Relaxed structures: SnGe4Se2Te3

Films of SnGe4Se2Te3 with (11-20) faces were cut to different thicknesses. Each has the bulk's composition, and bare surfaces. The in-plane lattice was held at the bulk's, and all atoms relaxed.

SnGe4Se2Te3 (R3m), relaxed in HSE06:
{"group": "R3m", "cell": {"a": 4.133, "c": 54.212}, "sites": [["Ge", "3a", 0, 0, 0.1978], ["Ge", "3a", 0, 0, 0.5917], ["Ge", "3a", 0, 0, 0.804], ["Ge", "3a", 0, 0, 0.9922], ["Se", "3a", 0, 0, 0.508], ["Se", "3a", 0, 0, 0.9022], ["Sn", "3a", 0, 0, 0.3974], ["Te", "3a", 0, 0, 0.1098], ["Te", "3a", 0, 0, 0.2983], ["Te", "3a", 0, 0, 0.6986]]}

SnGe4Se2Te3 (R3m), relaxed in PBEsol:
{"group": "R3m", "cell": {"a": 4.118, "c": 51.589}, "sites": [["Ge", "3a", 0, 0, 0.0067], ["Ge", "3a", 0, 0, 0.1941], ["Ge", "3a", 0, 0, 0.4078], ["Ge", "3a", 0, 0, 0.801], ["Se", "3a", 0, 0, 0.0998], ["Se", "3a", 0, 0, 0.4933], ["Sn", "3a", 0, 0, 0.6007], ["Te", "3a", 0, 0, 0.3026], ["Te", "3a", 0, 0, 0.7034], ["Te", "3a", 0, 0, 0.8908]]}

The (11-20) surface of SnGe4Se2Te3 (R3m), 4.1 Å film, relaxed in HSE06:
20
Lattice="18.2852 0.1722 0 -1.0001 7.0854 0 0 0 15.0643" pbc="T T F"
Te 1.359 1.528 6.513
Te 5.026 4.316 6.462
Te 15.356 5.911 6.518
Ge 10.476 4.914 6.623
Ge 14.478 0.844 6.652
Sn 2.898 6.359 6.666
Ge 7.369 1.977 6.775
Ge 17.693 3.657 6.832
Se 9.18 0.191 6.918
Se 12.233 3.134 6.942
Se 8.68 3.733 8.146
Se 11.733 6.677 8.122
Ge 17.193 7.2 8.232
Ge 6.869 5.52 8.289
Ge 10.976 1.371 8.441
Sn 3.398 2.817 8.398
Ge 13.978 4.386 8.413
Te 15.856 2.369 8.546
Te 5.527 0.774 8.602
Te 0.859 5.07 8.551

The (11-20) surface of SnGe4Se2Te3 (R3m), 4.1 Å film, relaxed in PBEsol:
20
Lattice="17.3589 0.0495 0 -0.9968 7.0619 0 0 0 15.0643" pbc="T T F"
Te 1.337 1.546 6.355
Te 4.857 4.304 6.373
Te 14.558 5.677 6.376
Se 8.796 0.091 6.695
Se 11.606 2.892 6.715
Ge 9.827 4.85 6.721
Ge 13.637 0.666 6.793
Ge 6.977 2.063 6.832
Sn 2.678 6.396 6.761
Ge 16.715 3.566 6.98
Ge 16.217 7.096 8.084
Ge 6.479 5.594 8.232
Ge 10.325 1.319 8.344
Sn 3.176 2.865 8.304
Ge 13.139 4.196 8.271
Se 11.108 6.423 8.349
Se 8.297 3.622 8.369
Te 5.356 0.773 8.691
Te 15.056 2.146 8.688
Te 0.839 5.077 8.709

The (11-20) surface of SnGe4Se2Te3 (R3m), 4.1 Å film, relaxed in r2SCAN:
20
Lattice="18.4657 0.194 0 -1.0017 7.0963 0 0 0 15.0643" pbc="T T F"
Te 1.362 1.54 6.519
Te 5.05 4.308 6.461
Te 15.508 5.957 6.521
Ge 14.653 0.886 6.63
Ge 10.61 4.932 6.608
Sn 2.932 6.36 6.654
Ge 7.441 1.942 6.777
Ge 17.882 3.685 6.831
Se 9.256 0.199 6.978
Se 12.359 3.191 6.996
Se 8.755 3.747 8.086
Se 11.858 6.739 8.069
Ge 17.381 7.233 8.233
Ge 6.94 5.49 8.287
Sn 3.433 2.812 8.41
Ge 14.152 4.434 8.434
Ge 11.111 1.384 8.457
Te 16.009 2.409 8.544
Te 0.861 5.088 8.545
Te 5.551 0.76 8.604

The (11-20) surface of SnGe4Se2Te3 (R3m), 6.2 Å film, relaxed in HSE06 (doubtful: the cell's symmetry or starting geometry may have kept it from a lower structure):
30
Lattice="18.2852 0.1722 0 -1.0001 7.0854 0 0 0 17.1286" pbc="T T F"
Te 1.72 1.399 6.457
Te 5.432 4.239 6.461
Sn 2.527 6.428 6.483
Ge 17.339 3.895 6.617
Te 15.685 5.816 6.557
Ge 14.042 1.091 6.698
Se 12.554 2.864 6.7
Se 8.533 7.048 6.694
Ge 7.122 2.37 6.807
Ge 10.112 5.342 6.785
Te 5.511 0.552 8.564
Ge 10.8 1.357 8.564
Te 16.001 2.197 8.564
Sn 3.34 2.773 8.564
Se 8.764 3.577 8.564
Ge 13.923 4.221 8.564
Te 0.907 4.82 8.564
Ge 6.762 5.613 8.564
Se 11.816 6.483 8.564
Ge 17.245 7.177 8.564
Ge 7.122 2.37 10.321
Ge 10.112 5.342 10.343
Ge 14.042 1.091 10.431
Se 12.554 2.864 10.429
Se 8.533 7.048 10.435
Ge 17.339 3.895 10.512
Te 15.685 5.816 10.571
Sn 2.527 6.428 10.646
Te 1.72 1.399 10.672
Te 5.432 4.239 10.667

The (11-20) surface of SnGe4Se2Te3 (R3m), 6.2 Å film, relaxed in PBEsol (doubtful: the cell's symmetry or starting geometry may have kept it from a lower structure):
30
Lattice="17.3589 0.0495 0 -0.9968 7.0619 0 0 0 17.1286" pbc="T T F"
Sn 2.38 6.36 6.43
Te 1.541 1.367 6.465
Te 5.07 4.118 6.463
Ge 16.467 3.755 6.597
Te 14.766 5.675 6.566
Ge 13.35 0.984 6.674
Se 11.774 2.722 6.711
Se 7.958 6.891 6.706
Ge 6.797 2.265 6.834
Ge 9.624 5.24 6.782
Ge 17.342 0.055 8.564
Te 5.261 0.492 8.564
Ge 10.286 1.414 8.564
Te 15.215 2.131 8.564
Sn 3.196 2.775 8.564
Se 8.415 3.553 8.564
Ge 13.194 4.246 8.564
Te 0.879 4.825 8.564
Ge 6.453 5.59 8.564
Se 11.277 6.439 8.564
Ge 6.797 2.265 10.295
Ge 9.624 5.24 10.346
Se 11.774 2.722 10.418
Se 7.958 6.891 10.423
Ge 13.35 0.984 10.454
Ge 16.467 3.755 10.531
Te 14.766 5.675 10.562
Te 1.541 1.367 10.663
Te 5.07 4.118 10.665
Sn 2.38 6.36 10.699

The (11-20) surface of SnGe4Se2Te3 (R3m), 6.2 Å film, relaxed in r2SCAN (doubtful: the cell's symmetry or starting geometry may have kept it from a lower structure):
30
Lattice="18.4657 0.194 0 -1.0017 7.0963 0 0 0 17.1286" pbc="T T F"
Te 1.768 1.408 6.443
Te 5.514 4.25 6.458
Te 15.874 5.85 6.546
Sn 2.555 6.431 6.487
Ge 17.512 3.917 6.62
Ge 14.177 1.111 6.701
Se 12.707 2.897 6.698
Se 8.649 7.076 6.691
Ge 7.195 2.375 6.817
Ge 10.217 5.362 6.789
Te 5.548 0.558 8.564
Ge 10.879 1.368 8.564
Te 16.141 2.22 8.564
Sn 3.357 2.79 8.564
Se 8.84 3.587 8.564
Ge 14.039 4.24 8.564
Te 0.906 4.829 8.564
Ge 6.802 5.635 8.564
Se 11.92 6.5 8.564
Ge 17.391 7.21 8.564
Ge 7.195 2.375 10.312
Ge 10.217 5.362 10.339
Ge 14.177 1.111 10.428
Se 12.707 2.897 10.431
Se 8.649 7.076 10.437
Ge 17.512 3.917 10.508
Te 15.874 5.85 10.583
Sn 2.555 6.431 10.641
Te 1.768 1.408 10.686
Te 5.514 4.25 10.671

The (11-20) surface of SnGe4Se2Te3 (R3m), 8.3 Å film, relaxed in HSE06:
40
Lattice="18.2852 0.1722 0 -1.0001 7.0854 0 0 0 19.1929" pbc="T T F"
Te 1.547 1.356 6.268
Te 5.355 4.277 6.385
Te 15.565 5.736 6.387
Sn 2.644 6.437 6.485
Ge 7.208 2.3 6.625
Se 12.429 2.81 6.743
Ge 17.489 3.822 6.726
Ge 10.163 5.239 6.701
Ge 14.169 1.011 6.757
Se 8.455 7.063 6.781
Ge 18.057 0.225 8.129
Sn 3.21 2.864 8.202
Se 8.885 3.5 8.242
Ge 13.773 4.499 8.219
Ge 6.674 5.763 8.289
Se 11.964 6.398 8.291
Te 5.698 0.662 8.374
Ge 10.7 1.629 8.359
Te 16.107 2.24 8.513
Te 1.044 4.919 8.494
Te 1.545 1.376 10.699
Te 15.607 5.782 10.68
Te 5.198 4.204 10.819
Ge 10.2 5.171 10.834
Ge 7.174 2.22 10.904
Se 12.464 2.856 10.901
Ge 14.273 0.956 10.974
Sn 2.71 6.407 10.991
Se 8.385 7.042 10.951
Ge 17.557 3.767 11.063
Se 8.955 3.521 12.412
Ge 13.669 4.554 12.436
Ge 17.989 0.28 12.467
Ge 10.663 1.697 12.492
Se 11.929 6.353 12.45
Ge 6.707 5.842 12.568
Sn 3.144 2.894 12.708
Te 5.855 0.734 12.808
Te 16.065 2.194 12.805
Te 1.047 4.898 12.924

The (11-20) surface of SnGe4Se2Te3 (R3m), 8.3 Å film, relaxed in PBEsol:
40
Lattice="17.3589 0.0495 0 -0.9968 7.0619 0 0 0 19.1929" pbc="T T F"
Te 1.399 1.37 6.221
Te 5.042 4.239 6.315
Te 14.667 5.614 6.354
Se 11.721 2.727 6.649
Sn 2.515 6.392 6.578
Se 7.953 7.006 6.675
Ge 6.905 2.254 6.792
Ge 16.603 3.659 6.807
Ge 13.451 0.837 6.861
Ge 9.659 5.106 6.871
Ge 17.164 0.08 8.112
Sn 3.099 2.861 8.157
Ge 13.058 4.29 8.231
Ge 6.395 5.701 8.265
Ge 10.219 1.493 8.356
Te 5.386 0.649 8.529
Se 8.384 3.486 8.514
Se 11.247 6.335 8.538
Te 15.203 2.137 8.637
Te 0.912 4.928 8.614
Te 1.41 1.397 10.579
Te 14.705 5.668 10.556
Se 11.745 2.804 10.655
Te 4.887 4.18 10.664
Se 7.885 7.017 10.678
Ge 9.72 5.024 10.837
Ge 6.893 2.17 10.928
Ge 13.556 0.759 10.962
Sn 2.601 6.392 11.035
Ge 16.666 3.611 11.081
Ge 10.157 1.575 12.322
Ge 12.952 4.368 12.331
Ge 17.101 0.128 12.386
Ge 6.407 5.785 12.401
Se 8.452 3.475 12.518
Se 11.223 6.258 12.544
Sn 3.014 2.861 12.615
Te 15.165 2.083 12.839
Te 5.541 0.708 12.878
Te 0.9 4.9 12.972

The (11-20) surface of SnGe4Se2Te3 (R3m), 8.3 Å film, relaxed in r2SCAN:
40
Lattice="18.4657 0.194 0 -1.0017 7.0963 0 0 0 19.1929" pbc="T T F"
Te 1.582 1.356 6.265
Te 5.431 4.288 6.396
Te 15.743 5.759 6.382
Sn 2.671 6.446 6.464
Ge 7.265 2.308 6.591
Ge 14.308 1.047 6.74
Ge 17.669 3.858 6.72
Ge 10.255 5.269 6.676
Se 12.565 2.822 6.781
Se 8.565 7.073 6.834
Ge 18.221 0.249 8.124
Sn 3.217 2.862 8.213
Se 8.977 3.496 8.192
Ge 13.908 4.545 8.213
Se 12.11 6.418 8.241
Ge 6.708 5.774 8.314
Te 5.757 0.67 8.353
Ge 10.782 1.656 8.38
Te 16.29 2.267 8.495
Te 1.082 4.935 8.485
Te 1.583 1.387 10.708
Te 15.79 5.815 10.698
Te 5.256 4.218 10.84
Ge 10.281 5.204 10.813
Ge 7.209 2.225 10.878
Ge 14.408 0.997 10.98
Se 12.611 2.869 10.952
Sn 2.716 6.41 10.98
Se 8.476 7.044 11.001
Ge 17.72 3.797 11.069
Se 9.066 3.525 12.359
Se 12.065 6.37 12.412
Ge 18.17 0.31 12.472
Ge 10.756 1.721 12.517
Ge 13.807 4.595 12.453
Ge 6.765 5.856 12.602
Sn 3.172 2.898 12.729
Te 5.932 0.74 12.797
Te 16.243 2.211 12.811
Te 1.081 4.904 12.927
